Relaxed structures: BaSrZr2O6

Biaxial strain was applied to BaSrZr2O6 in the (001) plane. Positive strain is tensile. The atoms and the rest of the lattice relaxed, so that the only stress is the imposed one.

BaSrZr2O6 (P4/mmm), -1.5% biaxial strain in the (001) plane, relaxed in PBEsol (Quantum ESPRESSO):
{"group": "P4/mmm", "cell": {"a": 4.095, "c": 8.377}, "sites": [["Ba", "1b", 0, 0, 0.5], ["O", "1c", 0.5, 0.5, 0], ["O", "1d", 0.5, 0.5, 0.5], ["O", "4i", 0, 0.5, 0.2429], ["Sr", "1a", 0, 0, 0], ["Zr", "2h", 0.5, 0.5, 0.2466]]}

BaSrZr2O6 (P4/mmm), -0.75% biaxial strain in the (001) plane, relaxed in PBEsol (Quantum ESPRESSO):
{"group": "P4/mmm", "cell": {"a": 4.126, "c": 8.344}, "sites": [["Ba", "1b", 0, 0, 0.5], ["O", "1c", 0.5, 0.5, 0], ["O", "1d", 0.5, 0.5, 0.5], ["O", "4i", 0, 0.5, 0.2432], ["Sr", "1a", 0, 0, 0], ["Zr", "2h", 0.5, 0.5, 0.2467]]}

BaSrZr2O6 (P4/mmm), +0.75% biaxial strain in the (001) plane, relaxed in PBEsol (Quantum ESPRESSO):
{"group": "P4/mmm", "cell": {"a": 4.189, "c": 8.284}, "sites": [["Ba", "1b", 0, 0, 0.5], ["O", "1c", 0.5, 0.5, 0], ["O", "1d", 0.5, 0.5, 0.5], ["O", "4i", 0, 0.5, 0.2436], ["Sr", "1a", 0, 0, 0], ["Zr", "2h", 0.5, 0.5, 0.2469]]}

BaSrZr2O6 (P4/mmm), +1.5% biaxial strain in the (001) plane, relaxed in PBEsol (Quantum ESPRESSO):
{"group": "P4/mmm", "cell": {"a": 4.22, "c": 8.258}, "sites": [["Ba", "1b", 0, 0, 0.5], ["O", "1c", 0.5, 0.5, 0], ["O", "1d", 0.5, 0.5, 0.5], ["O", "4i", 0, 0.5, 0.2437], ["Sr", "1a", 0, 0, 0], ["Zr", "2h", 0.5, 0.5, 0.247]]}

BaSrZr2O6 (P4/mmm), +1.5% biaxial strain in the (001) plane, other dimensions held, relaxed in PBEsol (Quantum ESPRESSO):
{"group": "P4/mmm", "cell": {"a": 4.22, "c": 8.314}, "sites": [["Ba", "1b", 0, 0, 0.5], ["O", "1c", 0.5, 0.5, 0], ["O", "1d", 0.5, 0.5, 0.5], ["O", "4i", 0, 0.5, 0.2438], ["Sr", "1a", 0, 0, 0], ["Zr", "2h", 0.5, 0.5, 0.2469]]}
